Relaxed structures: PdNb2S6

The amount of Cl in PdNb2S6 was varied, by putting it in place of one S atom (site 1 of 3) in cells of 27, 18 and 9 atoms. In each cell the atoms and the lattice relaxed.

Cl substituting for S (site 1 of 3) in PdNb2S6 (C2/m), 5.56% Cl, relaxed in r2SCAN+D3(BJ):
27
Lattice="-5.9288 4.9325 -0.07 5.9288 4.9325 0.07 4.3581 0 -8.8979" pbc="T T T"
Pd 4.376 0.021 -8.888
Pd 4.376 6.556 -8.888
S 0.475 4.934 -7.812
S 6.314 3.288 -7.736
S 6.404 6.575 -7.742
S -2.49 4.94 -6.814
Cl 3.346 3.288 -6.734
S 3.438 6.569 -6.744
Nb -0.66 3.288 -6.357
Nb 5.262 4.998 -6.253
Nb -0.667 6.511 -6.323
S 0.5 1.648 -4.867
S 0.5 4.928 -4.867
S 0.413 8.221 -4.864
S 3.928 8.221 -4.067
S 3.898 1.632 -4.041
S 3.898 4.945 -4.041
Nb -0.893 4.943 -2.635
Nb 5.036 6.567 -2.565
Nb 5.039 3.288 -2.539
S 0.916 3.288 -2.12
S 6.855 4.93 -2.077
S 0.927 6.579 -2.147
S -2.046 3.288 -1.196
S 3.92 4.938 -1.068
S -2.008 6.572 -1.138
Pd -0.042 3.288 -0.046

Cl substituting for S (site 1 of 3) in PdNb2S6 (C2/m), 5.56% Cl, relaxed in rVV10:
27
Lattice="-5.9776 4.9888 -0.063 5.9776 4.9888 0.063 4.4061 0 -9.0429" pbc="T T T"
Pd 4.424 0.022 -9.031
Pd 4.424 6.629 -9.031
S 6.392 3.326 -7.857
S 0.511 4.991 -7.925
S 6.489 6.65 -7.862
S -2.507 4.997 -6.912
Cl 3.376 3.326 -6.84
S 3.471 6.644 -6.849
Nb -0.65 3.326 -6.456
Nb 5.32 5.06 -6.358
Nb -0.658 6.581 -6.421
S 0.525 1.668 -4.94
S 0.525 4.984 -4.94
S 0.433 8.315 -4.939
S 3.924 1.65 -4.112
S 3.924 5.001 -4.112
S 3.953 8.315 -4.141
Nb -0.903 5 -2.676
Nb 5.08 3.326 -2.585
Nb 5.074 6.641 -2.613
S 0.931 3.326 -2.162
S 0.942 6.654 -2.183
S 6.919 4.987 -2.12
S -2.084 3.326 -1.224
S -2.043 6.647 -1.162
S 3.934 4.993 -1.099
Pd -0.043 3.326 -0.052

Cl substituting for S (site 1 of 3) in PdNb2S6 (C2/m), 5.56% Cl, relaxed in HSE06+D3(BJ):
27
Lattice="-5.7076 4.8701 -0.1002 5.7076 4.8701 0.1002 4.1482 0 -8.7331" pbc="T T T"
Pd -1.544 4.885 -8.826
Pd 4.163 6.479 -8.726
S 0.47 4.871 -7.7
S 6.106 3.247 -7.594
S 6.178 6.492 -7.6
S -2.478 4.879 -6.701
Cl 3.161 3.247 -6.59
S 3.23 6.485 -6.601
Nb -0.663 3.247 -6.264
Nb -0.663 6.433 -6.235
Nb 5.045 4.93 -6.135
S 0.485 1.629 -4.787
S 0.485 4.864 -4.787
S 0.411 8.117 -4.785
S 3.694 1.613 -3.955
S 3.694 4.881 -3.955
S 3.716 8.117 -3.978
Nb -0.884 4.879 -2.592
Nb 4.825 3.247 -2.468
Nb 4.824 6.484 -2.491
S 0.912 3.247 -2.098
S 0.923 6.496 -2.13
S 6.63 4.868 -2.03
S -2.029 3.247 -1.168
S -1.998 6.488 -1.118
S 3.709 4.875 -1.018
Pd -0.037 3.247 -0.036

Cl substituting for S (site 1 of 3) in PdNb2S6 (C2/m), 8.33% Cl, relaxed in r2SCAN+D3(BJ):
18
Lattice="-5.9335 1.6408 -0.0792 0.0028 6.5728 -0.0002 -1.5858 1.6428 -8.9709" pbc="T T T"
Pd -7.491 3.281 -9.03
S -5.461 3.28 -7.878
S -5.548 6.574 -7.897
S -2.502 1.642 -6.811
Cl -2.59 4.934 -6.804
Nb -6.61 4.88 -6.415
Nb -6.602 8.26 -6.407
S -5.425 3.287 -4.955
S -5.497 6.568 -4.954
S -2.02 3.272 -4.126
S -2.032 6.585 -4.113
Nb -0.889 1.636 -2.629
Nb -0.892 4.936 -2.627
S -5.016 4.928 -2.211
S -5.002 8.209 -2.223
S -2.043 3.285 -1.189
S -1.999 6.575 -1.135
Pd -0.031 3.29 -0.05

Cl substituting for S (site 1 of 3) in PdNb2S6 (C2/m), 8.33% Cl, relaxed in rVV10:
18
Lattice="-5.9808 1.659 -0.0731 0.0039 6.6495 -0.0001 -1.5872 1.6616 -9.1102" pbc="T T T"
Pd -7.54 3.318 -9.16
S -5.472 3.316 -7.986
S -5.565 6.649 -8.005
S -2.519 1.661 -6.908
Cl -2.609 4.992 -6.902
Nb -6.647 4.933 -6.507
Nb -6.639 8.358 -6.499
S -5.447 3.323 -5.023
S -5.522 6.643 -5.023
S -2.041 3.31 -4.193
S -2.053 6.662 -4.177
Nb -0.9 1.655 -2.669
Nb -0.9 4.993 -2.667
S -5.035 8.304 -2.253
S -5.047 4.984 -2.247
S -2.08 3.324 -1.216
S -2.033 6.652 -1.158
Pd -0.031 3.329 -0.056

Cl substituting for S (site 1 of 3) in PdNb2S6 (C2/m), 8.33% Cl, relaxed in HSE06+D3(BJ):
18
Lattice="-5.715 1.6201 -0.1156 0.0019 6.4872 -0.0007 -1.5842 1.6223 -8.8361" pbc="T T T"
Pd -7.274 3.24 -8.936
S -5.257 3.238 -7.804
S -5.33 6.49 -7.822
S -2.499 1.62 -6.7
Cl -2.569 4.871 -6.692
Nb -6.402 4.822 -6.362
Nb -6.393 8.15 -6.354
S -5.227 3.246 -4.912
S -5.29 6.483 -4.912
S -2.011 3.231 -4.066
S -2.023 6.499 -4.056
Nb -0.879 1.615 -2.587
Nb -0.884 4.873 -2.585
S -4.801 4.865 -2.222
S -4.787 8.102 -2.243
S -2.028 3.241 -1.163
S -1.991 6.49 -1.116
Pd -0.03 3.246 -0.04

Cl substituting for S (site 1 of 3) in PdNb2S6 (C2/m), 16.7% Cl, relaxed in r2SCAN+D3(BJ):
9
Lattice="0 -3.2761 0 -5.9475 1.638 -0.1145 -1.6443 -1.638 -9.0135" pbc="T T T"
S -5.6 -3.276 -7.944
Cl -2.64 -1.638 -6.826
Nb -6.648 -1.638 -6.435
S -5.469 0 -5.024
S -2.051 -3.276 -4.134
Nb -0.898 -1.638 -2.644
S -5.03 -1.638 -2.271
S -2.03 0 -1.186
Pd -5.948 -1.638 -0.162

Cl substituting for S (site 1 of 3) in PdNb2S6 (C2/m), 16.7% Cl, relaxed in rVV10:
9
Lattice="0 -3.3152 0 -5.9944 1.6576 -0.1123 -1.6512 -1.6576 -9.157" pbc="T T T"
S -5.62 -3.315 -8.06
Cl -2.665 -1.658 -6.922
Nb -6.689 -1.658 -6.532
S -5.495 0 -5.099
S -2.073 -3.315 -4.202
Nb -0.911 -1.658 -2.685
S -5.064 -1.658 -2.313
S -2.066 0 -1.212
Pd -5.994 -1.658 -0.163

Cl substituting for S (site 1 of 3) in PdNb2S6 (C2/m), 16.7% Cl, relaxed in HSE06+D3(BJ):
9
Lattice="0 -3.2301 0 -5.7408 1.615 -0.1514 -1.646 -1.615 -8.8652" pbc="T T T"
S -5.393 -3.23 -7.862
Cl -2.625 -1.615 -6.715
Nb -6.459 -1.615 -6.378
S -5.279 0 -4.975
S -2.055 -3.23 -4.068
Nb -0.888 -1.615 -2.602
S -4.825 -1.615 -2.274
S -2.016 0 -1.158
Pd -5.746 -1.615 -0.187
